Relaxed structures: Si3N4

In Si3N4, one Si atom in 12 was replaced by B or Sb. All runs used one cell of 28 atoms, in which the atoms and the lattice relaxed.

B substituting for Si in Si3N4 (P63/m), 1 in 12, spin-polarized, relaxed in PBE (VASP):
28
Lattice="0 0 -5.7951 3.8064 -6.5723 0 -3.8084 -6.5735 0" pbc="T T T"
N -1.034 -10.962 -5.075
N 2.433 -8.531 -5.056
Si 1.366 -5.408 -5.068
N -0.014 -4.366 -5.059
N -1.394 -6.851 -4.981
Si -1.595 -5.12 -5.042
Si 0.245 -2.634 -5.042
Si -0.243 -10.428 -3.622
N -0.093 -8.684 -3.622
Si 1.551 -8.073 -3.622
B -1.401 -7.742 -3.622
N 1.424 -6.35 -3.622
N -2.458 -4.582 -3.622
N 1.111 -2.112 -3.622
N -1.394 -6.851 -2.263
N -1.034 -10.962 -2.169
N 2.433 -8.531 -2.188
Si 1.366 -5.408 -2.176
Si -1.595 -5.12 -2.202
N -0.014 -4.366 -2.185
Si 0.245 -2.634 -2.202
Si -0.194 -10.513 -0.724
N 0.026 -8.785 -0.724
Si 1.621 -8.087 -0.724
Si -1.375 -7.721 -0.724
N 1.399 -6.363 -0.724
N -2.432 -4.693 -0.724
N 1.022 -2.16 -0.724
